Relaxed structures: Ag3In2Sn2

Biaxial strain was applied to Ag3In2Sn2 in the (001) plane. Positive strain is tensile. The atoms and the rest of the lattice relaxed, so that the only stress is the imposed one.

Ag3In2Sn2 (I4mm), relaxed in PBEsol (VASP):
{"group": "I4mm", "cell": {"a": 3.362, "c": 26.59}, "sites": [["Ag", "2a", 0, 0, 0.425], ["Ag", "2a", 0, 0, 0.5623], ["Ag", "2a", 0, 0, 0.8681], ["In", "2a", 0, 0, 0.1301], ["In", "2a", 0, 0, 0.3035], ["Sn", "2a", 0, 0, 0.7188], ["Sn", "2a", 0, 0, 0.9922]]}

Ag3In2Sn2 (I4mm), -1% biaxial strain in the (001) plane, relaxed in PBEsol (VASP):
{"group": "I4mm", "cell": {"a": 3.328, "c": 27.082}, "sites": [["Ag", "2a", 0, 0, 0.4253], ["Ag", "2a", 0, 0, 0.5627], ["Ag", "2a", 0, 0, 0.8679], ["In", "2a", 0, 0, 0.1301], ["In", "2a", 0, 0, 0.3032], ["Sn", "2a", 0, 0, 0.7183], ["Sn", "2a", 0, 0, 0.9926]]}

Ag3In2Sn2 (I4mm), +1% biaxial strain in the (001) plane, relaxed in PBEsol (VASP):
{"group": "I4mm", "cell": {"a": 3.395, "c": 26.139}, "sites": [["Ag", "2a", 0, 0, 0.4248], ["Ag", "2a", 0, 0, 0.5619], ["Ag", "2a", 0, 0, 0.8683], ["In", "2a", 0, 0, 0.1301], ["In", "2a", 0, 0, 0.3038], ["Sn", "2a", 0, 0, 0.7193], ["Sn", "2a", 0, 0, 0.9919]]}

Ag3In2Sn2 (I4mm), +2% biaxial strain in the (001) plane, relaxed in PBEsol (VASP):
{"group": "I4mm", "cell": {"a": 3.429, "c": 25.71}, "sites": [["Ag", "2a", 0, 0, 0.4248], ["Ag", "2a", 0, 0, 0.5614], ["Ag", "2a", 0, 0, 0.8686], ["In", "2a", 0, 0, 0.1299], ["In", "2a", 0, 0, 0.3042], ["Sn", "2a", 0, 0, 0.7195], ["Sn", "2a", 0, 0, 0.9916]]}

Ag3In2Sn2 (I4mm), +2% biaxial strain in the (001) plane, other dimensions held, relaxed in PBEsol (VASP):
{"group": "I4mm", "cell": {"a": 3.429, "c": 26.588}, "sites": [["Ag", "2a", 0, 0, 0.4245], ["Ag", "2a", 0, 0, 0.5613], ["Ag", "2a", 0, 0, 0.869], ["In", "2a", 0, 0, 0.1293], ["In", "2a", 0, 0, 0.3046], ["Sn", "2a", 0, 0, 0.7198], ["Sn", "2a", 0, 0, 0.9915]]}
